Computed properties of Cu4Cd2SiGeSe4Te4 (P1)

Cu4Cd2SiGeSe4Te4 was built from Cu2CdSiS2Te2 (C2) by replacing S by Se, then replacing 50% of the Si by Ge in an ordered pattern.

Method
HSE06: hybrid DFT (VASP), gave the structure
r2SCAN: meta-GGA DFT (VASP), relaxed for itself

Computing times, on virtual CPUs of a shared AMD EPYC server
Method | k-points | One run
HSE06 (VASP) | 2×2×2 | 9.9 min on 16 CPUs
r2SCAN (VASP) | 4×4×3 | 8.7 min on 16 CPUs
r2SCAN0 (VASP) | 2×2×2 | 5.8 min on 16 CPUs
One run is the wall time to compute the 16-atom cell from scratch, at fixed geometry with those k-points, plus any analysis of its bands, orbitals and charges, which differs between methods. Semilocal runs correct the energies, forces and stresses of HSE06 (VASP) for a coarse k-mesh, and a single run's time leaves them out.

Spin-orbit coupling is left out of the properties listed below, though the crystal holds Te. The HSE06 k-mesh is coarse, which can put its gap about 0.05 eV off.

Properties
Method | Band gap (eV) | Formation energy (eV/atom) | Volume per atom (Å³)
HSE06 | 1.02 | −0.394 | 25.71
r2SCAN | 0.31 | −0.328 | 25.46

In HSE06 the gap is direct in this ordered cell; the valence edge is mainly Te p, Cu d and Se p. r2SCAN0 typically makes a semiconductor's gap 0.7 eV too wide. The hybrid r2SCAN0 in the program VASP disagrees on the band gap, giving 1.86 eV. vdW-DF3-opt2 typically makes a semiconductor's gap 1.2 eV too narrow. VdW-DF3-opt2 in the program Quantum ESPRESSO disagrees on the band gap, giving 0.00 eV.

Stability
At 0 K, the machine-learned potential PET-MAD-S 1.6 finds no imaginary vibration at the zone centre.

Structure
The crystal is triclinic (P1). Its primitive cell in POSCAR format:
Cu4Cd2SiGeSe4Te4
1.0
2.8618 -2.9912 5.7599
-3.1038 2.9909 5.7588
-5.9699 -5.9863 -0.0009
Ge Si Se Cu Cd Te
1 1 4 4 2 4
Direct
0.7364 0.2629 0.2369
0.2366 0.7637 0.7365
0.382 0.3544 0.2463
0.8948 0.855 0.7457
0.8769 0.3845 0.0136
0.3717 0.8799 0.5208
0.7626 0.7381 0.984
0.2633 0.2366 0.4881
0.237 0.2634 0.0107
0.7358 0.7647 0.5148
0.2527 0.7451 0.2539
0.7553 0.2473 0.7541
0.3367 0.3949 0.746
0.8351 0.8852 0.2464
0.381 0.8884 0.9701
0.8851 0.3925 0.4754